Relaxed structures: Zr2Ti3VC6

In Zr2Ti3VC6, every V atom was replaced by Mo or W. Each began in the structure of Zr2Ti3VC6, and the atoms and the lattice relaxed within its symmetry.

Zr2Ti3VC6 (P4/mmm), relaxed in GAM (VASP):
{"group": "P4/mmm", "cell": {"a": 3.149, "c": 13.186}, "sites": [["C", "1a", 0, 0, 0], ["C", "1d", 0.5, 0.5, 0.5], ["C", "2g", 0, 0, 0.3285], ["C", "2h", 0.5, 0.5, 0.1529], ["Ti", "1b", 0, 0, 0.5], ["Ti", "2g", 0, 0, 0.1561], ["V", "1c", 0.5, 0.5, 0], ["Zr", "2h", 0.5, 0.5, 0.3277]]}

Zr2Ti3VC6 (P4/mmm), relaxed in r2SCAN+SOC (our DFT code):
{"group": "P4/mmm", "cell": {"a": 3.161, "c": 13.232}, "sites": [["C", "1a", 0, 0, 0], ["C", "1d", 0.5, 0.5, 0.5], ["C", "2g", 0, 0, 0.3286], ["C", "2h", 0.5, 0.5, 0.1532], ["Ti", "1b", 0, 0, 0.5], ["Ti", "2g", 0, 0, 0.1561], ["V", "1c", 0.5, 0.5, 0], ["Zr", "2h", 0.5, 0.5, 0.3279]]}

Zr2Ti3MoC6 (P4/mmm), unstable to distortion according to a learned potential, relaxed in PBEsol (our DFT code):
{"group": "P4/mmm", "cell": {"a": 3.143, "c": 13.267}, "sites": [["C", "1a", 0, 0, 0], ["C", "1d", 0.5, 0.5, 0.5], ["C", "2g", 0, 0, 0.3301], ["C", "2h", 0.5, 0.5, 0.1588], ["Mo", "1c", 0.5, 0.5, 0], ["Ti", "1b", 0, 0, 0.5], ["Ti", "2g", 0, 0, 0.1605], ["Zr", "2h", 0.5, 0.5, 0.3299]]}

Zr2Ti3MoC6 (P4/mmm), unstable to distortion according to a learned potential, relaxed in GAM (VASP):
{"group": "P4/mmm", "cell": {"a": 3.157, "c": 13.315}, "sites": [["C", "1a", 0, 0, 0], ["C", "1d", 0.5, 0.5, 0.5], ["C", "2g", 0, 0, 0.3297], ["C", "2h", 0.5, 0.5, 0.1578], ["Mo", "1c", 0.5, 0.5, 0], ["Ti", "1b", 0, 0, 0.5], ["Ti", "2g", 0, 0, 0.159], ["Zr", "2h", 0.5, 0.5, 0.3295]]}

Zr2Ti3MoC6 (P4/mmm), unstable to distortion according to a learned potential, relaxed in r2SCAN+SOC (our DFT code):
{"group": "P4/mmm", "cell": {"a": 3.17, "c": 13.377}, "sites": [["C", "1a", 0, 0, 0], ["C", "1d", 0.5, 0.5, 0.5], ["C", "2g", 0, 0, 0.3306], ["C", "2h", 0.5, 0.5, 0.1586], ["Mo", "1c", 0.5, 0.5, 0], ["Ti", "1b", 0, 0, 0.5], ["Ti", "2g", 0, 0, 0.1596], ["Zr", "2h", 0.5, 0.5, 0.3296]]}

Zr2Ti3MoC6 (P4/mmm), unstable to distortion according to a learned potential, relaxed in HSE06 (our DFT code):
{"group": "P4/mmm", "cell": {"a": 3.151, "c": 13.309}, "sites": [["C", "1a", 0, 0, 0], ["C", "1d", 0.5, 0.5, 0.5], ["C", "2g", 0, 0, 0.3308], ["C", "2h", 0.5, 0.5, 0.1585], ["Mo", "1c", 0.5, 0.5, 0], ["Ti", "1b", 0, 0, 0.5], ["Ti", "2g", 0, 0, 0.1593], ["Zr", "2h", 0.5, 0.5, 0.3294]]}

Zr2Ti3WC6 (P4/mmm), relaxed in PBEsol (our DFT code):
{"group": "P4/mmm", "cell": {"a": 3.142, "c": 13.279}, "sites": [["C", "1a", 0, 0, 0], ["C", "1d", 0.5, 0.5, 0.5], ["C", "2g", 0, 0, 0.3288], ["C", "2h", 0.5, 0.5, 0.1582], ["Ti", "1b", 0, 0, 0.5], ["Ti", "2g", 0, 0, 0.1626], ["W", "1c", 0.5, 0.5, 0], ["Zr", "2h", 0.5, 0.5, 0.3305]]}

Zr2Ti3WC6 (P4/mmm), relaxed in GAM (VASP):
{"group": "P4/mmm", "cell": {"a": 3.152, "c": 13.319}, "sites": [["C", "1a", 0, 0, 0], ["C", "1d", 0.5, 0.5, 0.5], ["C", "2g", 0, 0, 0.328], ["C", "2h", 0.5, 0.5, 0.157], ["Ti", "1b", 0, 0, 0.5], ["Ti", "2g", 0, 0, 0.1609], ["W", "1c", 0.5, 0.5, 0], ["Zr", "2h", 0.5, 0.5, 0.3301]]}

Zr2Ti3WC6 (P4/mmm), relaxed in r2SCAN+SOC (our DFT code):
{"group": "P4/mmm", "cell": {"a": 3.167, "c": 13.374}, "sites": [["C", "1a", 0, 0, 0], ["C", "1d", 0.5, 0.5, 0.5], ["C", "2g", 0, 0, 0.3287], ["C", "2h", 0.5, 0.5, 0.1575], ["Ti", "1b", 0, 0, 0.5], ["Ti", "2g", 0, 0, 0.1621], ["W", "1c", 0.5, 0.5, 0], ["Zr", "2h", 0.5, 0.5, 0.3302]]}

Zr2Ti3WC6 (P4/mmm), relaxed in HSE06 (our DFT code):
{"group": "P4/mmm", "cell": {"a": 3.15, "c": 13.309}, "sites": [["C", "1a", 0, 0, 0], ["C", "1d", 0.5, 0.5, 0.5], ["C", "2g", 0, 0, 0.3285], ["C", "2h", 0.5, 0.5, 0.1578], ["Ti", "1b", 0, 0, 0.5], ["Ti", "2g", 0, 0, 0.1626], ["W", "1c", 0.5, 0.5, 0], ["Zr", "2h", 0.5, 0.5, 0.3303]]}
